Orthorhombic InSbSe4 from first principles

This crystal was modelled from BiTaSe4 (Cmmm; itself made from NbO2 by substitution) by replacing Bi by In, then replacing Ta by Sb.

How was it computed?
We optimised the atoms and lattice with plane-wave PBEsol in our DFT code, keeping the symmetry. We then ran r2SCAN (our DFT code) on the result. For comparison we relaxed it with the machine-learned potential PET-OMat-S.

Computing times, on virtual CPUs of a shared Intel Xeon (Granite Rapids) server
Method | k-points | One run
PBEsol (our DFT code) | 6×6×10 | 1.7 min on 1 CPU
r2SCAN (our DFT code) | 6×6×10 | 2.3 min on 1 CPU
HSEsol (VASP) | 3×3×5 | not given
PET-OMat-S | n/a | under 1 s on 1 CPU
One run is the wall time to compute the 6-atom cell from scratch, at fixed geometry with those k-points, plus any analysis of its bands, orbitals and charges, which differs between methods.

A machine-learned potential finds that this structure, once disturbed, distorts and gains at least 125 meV per atom. The density of states is a broadened average over interpolated bands, and can be 20% or more from the value at the Fermi level itself.

Where are the atoms?
The crystal is orthorhombic, Cmmm (No. 65), with a = 8.874 Å, b = 9.156 Å, c = 4.059 Å. Its sites are Se 4i (0, 0.305, 0), 4h (0.194, 0, 1/2); Sb 2c (0, 1/2, 1/2); In 2a (0, 0, 0).

What does the calculation predict?
Method | Formation energy (eV/atom) | Volume per atom (Å³) | Density of states at E_F (states/eV per atom)
PBEsol | −0.044 | 27.48 | 0.54
PET-OMat-S | −0.065 | 28.97 | n/a
r2SCAN | n/a | n/a | 0.39

It has no band gap in PBEsol, and the states at the Fermi level are mainly Se p.

What is known of its stability?
At 0 K, PET-OMat-S finds it unstable, with imaginary vibration at the zone centre (down to 64i cm⁻¹).